Computed properties of CdSiS (P3m1)

This crystal was derived from HgGeS (P3m1) by replacing Ge by Si, then replacing Hg by Cd.

Method
The geometry is from rev-vdW-DF2 (VASP, 450 eV cutoff) under symmetry constraints. Single-point runs followed with the hybrid HSE06 (VASP). Values from r2SCAN+rVV10 (VASP) follow a separate relaxation.

Computing times, on virtual CPUs of a shared AMD EPYC server
Method | k-points | One run
rev-vdW-DF2 (VASP) | 14×14×6 | 51 s on 1 CPU
r2SCAN+rVV10 (VASP) | 14×14×6 | 3.3 min on 2 CPUs
TM (VASP) | 14×14×6 | 29 min on 1 CPU
HSE06 (VASP) | 8×8×3 | 2.5 min on 16 CPUs
RPA@r2SCAN (VASP) | n/a | 48 min on 16 CPUs
One run is the wall time to compute the 3-atom cell from scratch, at fixed geometry with those k-points, plus any analysis of its bands, orbitals and charges, which differs between methods. The RPA's time for a cell covers about twenty starts of its program, on the primitive cell and several k-meshes, which count as one run.

A machine-learned potential finds that this structure, once disturbed, distorts and gains at least 7 meV per atom. The formation energy's elemental references include the S8 molecule.

Structure
The crystal is trigonal (P3m1). Its primitive cell in POSCAR format:
CdSiS
1.0
3.23 0 0
-1.615 2.7973 0
0 0 7.355
S Si Cd
1 1 1
Direct
0.6667 0.3333 0.551
0.3333 0.6667 0.3676
0 0 0.0154

Properties
Method | Band gap (eV) | Formation energy (eV/atom) | Volume per atom (Å³) | Highest phonon at Γ (cm⁻¹)
rev-vdW-DF2 | 0.40 | −0.081 | 22.15 | 497
HSE06 | 0.63 | n/a | n/a | n/a
r2SCAN+rVV10 | 0.52 | −0.022 | 21.67 | 520

In rev-vdW-DF2 the gap is indirect; the conduction edge is mainly Cd s and Cd p. Local-orbital LDA in the program SIESTA has no result, as it relaxes the parent to another structure.

Stability
At 0 K, rev-vdW-DF2 finds almost no stiffness against one strain. The RPA's numerical error is about 5 meV per atom in a crystal with a clear gap and 15 in one without, or at times three times that, so it doesn't resolve smaller differences. In RPA@r2SCAN (VASP), at the rev-vdW-DF2 geometry and so with some strain energy, this crystal's formation energy from the elements is −0.057 eV/atom.